Relaxed structures: Hf3PdNiAuAl3

One point defect at a time was put into Hf3PdNiAuAl3: Au-on-Al antisite; H interstitial. The perfect cell has 27 atoms. Its lattice was held, and the atoms relaxed.

Hf3PdNiAuAl3 (P3), relaxed in r2SCAN:
{"group": "P3", "cell": {"a": 6.775, "c": 3.849}, "sites": [["Al", "3d", 0.2376, 0.0019, 0.5001], ["Au", "1b", "1/3", "2/3", 0.5], ["Hf", "3d", 0.4056, 0.3982, 0], ["Ni", "1a", 0, 0, 0.0001], ["Pd", "1c", "2/3", "1/3", 0.4997]]}

A neutral Au-on-Al antisite in Hf3PdNiAuAl3 (P3), 27-atom cell, relaxed in r2SCAN:
27
Lattice="-3.3876 -5.8675 -3.8493 3.3876 -5.8675 3.8493 -6.7752 0 3.8493" pbc="T T T"
Al -4.193 -7.245 -1.992
Al -1.784 -5.926 -1.884
Al -4.214 -4.498 -1.883
Hf -1.986 -8.245 -0.001
Hf -6.134 -5.933 -0.023
Ni -3.422 -5.932 -0.009
Hf -2.089 -3.521 -0.025
Au 0.03 -3.9 1.784
Pd -3.395 -1.927 1.784
Au -3.407 -9.76 1.947
Pd -6.747 -7.829 1.944
Al -4.207 -7.259 1.926
Al -1.794 -5.871 1.898
Al -4.166 -4.478 1.894
Pd -0.163 -7.87 2.058
Au -6.732 -4.067 2.056
Ni -3.328 -5.754 3.804
Hf 0.685 -5.839 3.803
Hf -2.029 -3.425 3.777
Hf -5.319 -2.283 3.794
Ni -6.704 -11.623 3.896
Hf -5.436 -9.341 3.948
Hf -2.124 -8.171 3.925
Hf -6.032 -6.024 3.929
Au -4.231 -7.279 5.796
Al -1.791 -5.836 5.757
Al -4.139 -4.455 5.762

A neutral Au-on-Al antisite in Hf3PdNiAuAl3 (P3), 27-atom cell, relaxed in PBEsol:
27
Lattice="-3.3784 -5.8515 -3.8183 3.3784 -5.8515 3.8183 -6.7567 0 3.8183" pbc="T T T"
Al -4.196 -7.228 -1.979
Al -1.771 -5.9 -1.854
Al -4.218 -4.474 -1.88
Hf -1.998 -8.232 -0.025
Hf -6.114 -5.898 0
Ni -3.425 -5.906 -0.01
Hf -2.117 -3.49 -0.025
Au 0.024 -3.894 1.736
Pd -3.386 -1.917 1.813
Au -3.394 -9.737 1.926
Pd -6.725 -7.81 1.929
Al -4.187 -7.252 1.908
Al -1.778 -5.859 1.864
Al -4.158 -4.454 1.898
Pd -0.16 -7.849 1.991
Au -6.714 -4.04 2.082
Hf -2.014 -3.428 3.749
Ni -3.304 -5.759 3.774
Hf 0.667 -5.837 3.759
Hf -5.307 -2.253 3.775
Ni -6.688 -11.59 3.865
Hf -5.405 -9.325 3.916
Hf -2.102 -8.16 3.9
Hf -5.996 -6.019 3.892
Al -1.771 -5.821 5.714
Al -4.131 -4.442 5.709
Au -4.224 -7.269 5.758

A neutral H interstitial in Hf3PdNiAuAl3 (P3), 27-atom cell, relaxed in r2SCAN:
{"group": "R3", "cell": {"a": 11.735, "c": 11.548}, "sites": [["Al", "9b", 0.1575, 0.746, 0.8262], ["Al", "9b", 0.1575, 0.7466, 0.1616], ["Al", "9b", 0.1577, 0.747, 0.4944], ["Au", "3a", 0, 0, 0.1521], ["Au", "3a", 0, 0, 0.5022], ["Au", "3a", 0, 0, 0.8276], ["H", "3a", 0, 0, 0.3274], ["Hf", "9b", 0.0653, 0.2045, 0.3273], ["Hf", "9b", 0.0657, 0.2037, 0.6621], ["Hf", "9b", 0.0663, 0.2045, 0.9928], ["Ni", "9b", 0.0002, 0.6679, 0.3274], ["Pd", "9b", 0.0007, 0.3335, 0.1607]]}

A neutral H interstitial in Hf3PdNiAuAl3 (P3), 27-atom cell, relaxed in PBEsol:
{"group": "R3", "cell": {"a": 11.703, "c": 11.455}, "sites": [["Al", "9b", 0.1587, 0.7475, 0.8277], ["Al", "9b", 0.1587, 0.7463, 0.1595], ["Al", "9b", 0.1587, 0.7469, 0.495], ["Au", "3a", 0, 0, 0.1609], ["Au", "3a", 0, 0, 0.4844], ["Au", "3a", 0, 0, 0.8365], ["H", "3a", 0, 0, 0.6607], ["Hf", "9b", 0.0658, 0.2045, 0.6606], ["Hf", "9b", 0.0665, 0.2047, 0.9956], ["Hf", "9b", 0.0672, 0.2055, 0.3259], ["Ni", "9b", 0.0001, 0.6679, 0.6607], ["Pd", "9b", 0.0009, 0.3335, 0.4941]]}
